Relaxed structures: MnPt2Se6

One point defect at a time was put into a sheet of MnPt2Se6: Se vacancy (next to 1 Mn and 2 Pt); Pt vacancy; Se-on-Pt antisite. The perfect cell has 27 atoms. Its lattice was held, and the atoms relaxed.

A sheet of MnPt2Se6, spin-polarized, relaxed in r2SCAN:
27
Lattice="8.2478 7.1928 0 -10.3387 3.5881 0 0 0 15.7905" pbc="T T F"
Se 0.65 1.99 6.526
Se -2.745 3.197 6.538
Se -0.047 5.584 6.526
Se -3.442 6.79 6.538
Se 6.2 6.796 6.538
Se -0.744 9.178 6.526
Se -6.207 4.39 6.565
Se 3.435 4.395 6.565
Se 2.738 7.989 6.565
Mn 0 0 7.895
Pt -3.426 1.2 7.897
Pt 2.73 2.394 7.894
Mn -0.697 3.594 7.895
Pt -4.123 4.794 7.897
Pt 2.033 5.987 7.894
Mn -1.394 7.187 7.895
Pt -4.82 8.387 7.897
Pt 1.336 9.581 7.894
Se -4.829 2.792 9.226
Se -5.526 6.386 9.226
Se 4.116 6.391 9.226
Se -1.347 1.603 9.264
Se -8.291 3.985 9.252
Se 1.351 3.991 9.252
Se -2.044 5.197 9.264
Se 0.654 7.584 9.252
Se -2.741 8.79 9.264

A sheet of MnPt2Se6, spin-polarized, relaxed in PBEsol:
27
Lattice="8.1831 7.1373 0 -10.2579 3.5608 0 0 0 15.7905" pbc="T T F"
Se 0.621 1.971 6.544
Se -0.07 5.537 6.544
Se -0.762 9.103 6.544
Se -2.698 3.177 6.553
Se -6.157 4.356 6.576
Se 3.41 4.361 6.576
Se -3.389 6.743 6.553
Se 6.177 6.748 6.553
Se 2.718 7.928 6.576
Mn 0 0 7.895
Pt -3.39 1.193 7.898
Pt 2.698 2.373 7.892
Mn -0.692 3.566 7.895
Pt -4.081 4.759 7.898
Pt 2.007 5.939 7.892
Mn -1.383 7.132 7.895
Pt -4.773 8.325 7.898
Pt 1.315 9.505 7.892
Se -1.313 1.595 9.246
Se -4.793 2.771 9.215
Se -8.252 3.95 9.238
Se 1.315 3.955 9.238
Se -2.004 5.162 9.246
Se -5.485 6.337 9.215
Se 4.082 6.342 9.215
Se 0.623 7.521 9.238
Se -2.696 8.728 9.246

A neutral Se vacancy (next to 1 Mn and 2 Pt) in a sheet of MnPt2Se6, 27-atom cell, spin-polarized, relaxed in PBEsol:
26
Lattice="8.1831 7.1373 0 -10.2579 3.5608 0 0 0 15.7905" pbc="T T F"
Se -0.1 5.541 6.531
Se 2.712 7.926 6.529
Se -0.788 9.087 6.531
Se 0.618 1.97 6.552
Se -2.725 3.259 6.558
Se 3.449 4.331 6.599
Se -6.132 4.399 6.599
Se 6.183 6.662 6.558
Pt -3.389 1.193 7.847
Pt 2.689 2.372 7.922
Mn -0.706 3.571 7.887
Pt 2.009 5.945 7.872
Mn 8.171 7.128 7.887
Pt 1.319 9.501 7.872
Pt -4.089 4.838 7.951
Mn -1.335 7.141 7.961
Pt -4.75 8.249 7.951
Se -1.332 1.592 9.227
Se -4.792 2.747 9.171
Se -8.26 3.929 9.235
Se 1.299 3.972 9.235
Se -2.015 5.193 9.249
Se 4.074 6.364 9.171
Se -2.694 8.694 9.249
Se -5.494 6.335 9.261
Se 0.674 7.531 9.259

A neutral Pt vacancy in a sheet of MnPt2Se6, 27-atom cell, spin-polarized, relaxed in r2SCAN:
26
Lattice="8.2478 7.1928 0 -10.3387 3.5881 0 0 0 15.7905" pbc="T T F"
Se -2.809 3.155 6.441
Se -0.117 5.57 6.382
Se -3.517 6.804 6.441
Se 0.644 1.943 6.472
Se 3.343 4.335 6.54
Se 6.113 6.779 6.508
Se 2.63 8.01 6.54
Se -0.767 9.219 6.472
Se -4.524 4.716 7.625
Mn -0.765 3.582 7.77
Pt 1.929 5.967 7.828
Mn -1.462 7.173 7.77
Pt 2.626 2.392 7.936
Pt 5.428 4.764 7.855
Mn 8.187 7.181 7.853
Pt 4.725 8.391 7.855
Pt 1.239 9.544 7.936
Se -1.426 1.62 9.187
Se 1.179 4.017 9.181
Se 4.022 6.373 9.17
Se 0.504 7.496 9.181
Se -2.808 8.745 9.187
Se -4.979 2.701 9.25
Se -8.371 3.97 9.253
Se -5.699 6.415 9.25
Se -1.557 5.291 9.391

A neutral Pt vacancy in a sheet of MnPt2Se6, 27-atom cell, spin-polarized, relaxed in PBEsol:
26
Lattice="8.1831 7.1373 0 -10.2579 3.5608 0 0 0 15.7905" pbc="T T F"
Se -0.137 5.524 6.38
Se 0.643 1.925 6.489
Se -2.774 3.138 6.457
Se -3.474 6.751 6.457
Se -0.759 9.153 6.489
Se 3.322 4.281 6.562
Se 6.097 6.733 6.556
Se 2.607 7.969 6.562
Se -4.523 4.673 7.641
Mn -0.773 3.548 7.732
Mn -1.465 7.119 7.732
Pt 1.903 5.919 7.815
Pt 5.398 4.723 7.871
Mn 8.157 7.132 7.858
Pt 4.697 8.335 7.871
Pt 2.61 2.352 7.953
Pt 1.225 9.492 7.953
Se 1.12 3.985 9.146
Se 0.454 7.421 9.146
Se -1.377 1.619 9.158
Se 3.98 6.322 9.163
Se -2.747 8.682 9.158
Se -4.931 2.697 9.258
Se -8.329 3.935 9.283
Se -1.547 5.25 9.323
Se -5.641 6.353 9.258

A neutral Se-on-Pt antisite in a sheet of MnPt2Se6, 27-atom cell, spin-polarized, relaxed in r2SCAN:
27
Lattice="8.2478 7.1928 0 -10.3387 3.5881 0 0 0 15.7905" pbc="T T F"
Se 0.653 1.994 6.525
Se -2.686 3.137 6.456
Se -6.287 4.374 6.501
Se -0.041 5.585 6.52
Se 6.196 6.795 6.536
Se -3.409 6.867 6.456
Se -0.74 9.176 6.525
Se 3.433 4.397 6.565
Se 2.737 7.986 6.565
Mn 0 0 7.894
Pt -3.427 1.2 7.895
Pt 2.725 2.395 7.896
Mn -0.698 3.598 7.89
Se -4.115 4.795 7.908
Pt 2.032 5.987 7.895
Mn -1.393 7.183 7.89
Pt -4.821 8.387 7.895
Pt 1.332 9.579 7.896
Se 1.347 3.986 9.248
Se 4.121 6.393 9.225
Se 0.649 7.587 9.248
Se -1.346 1.604 9.26
Se -4.871 2.694 9.311
Se -8.297 3.984 9.254
Se -1.935 5.218 9.347
Se -5.602 6.461 9.311
Se -2.74 8.79 9.26

A neutral Se-on-Pt antisite in a sheet of MnPt2Se6, 27-atom cell, spin-polarized, relaxed in PBEsol:
27
Lattice="8.1831 7.1373 0 -10.2579 3.5608 0 0 0 15.7905" pbc="T T F"
Se 0.628 1.976 6.542
Se -2.641 3.127 6.477
Se -6.239 4.34 6.508
Se -0.063 5.538 6.536
Se -3.356 6.81 6.477
Se -0.754 9.1 6.542
Se 3.41 4.362 6.576
Se 6.174 6.748 6.56
Se 2.719 7.928 6.576
Pt -3.39 1.198 7.899
Pt 2.697 2.373 7.895
Mn -10.247 3.563 7.896
Mn -0.698 3.57 7.883
Se -4.084 4.758 7.917
Pt 2.008 5.94 7.892
Mn -1.388 7.126 7.883
Pt -4.771 8.32 7.899
Pt 1.314 9.506 7.895
Se -1.308 1.597 9.242
Se -8.255 3.949 9.245
Se 1.308 3.951 9.23
Se 4.088 6.343 9.215
Se 0.616 7.523 9.23
Se -2.691 8.727 9.242
Se -4.837 2.676 9.304
Se -1.91 5.18 9.311
Se -5.56 6.408 9.304
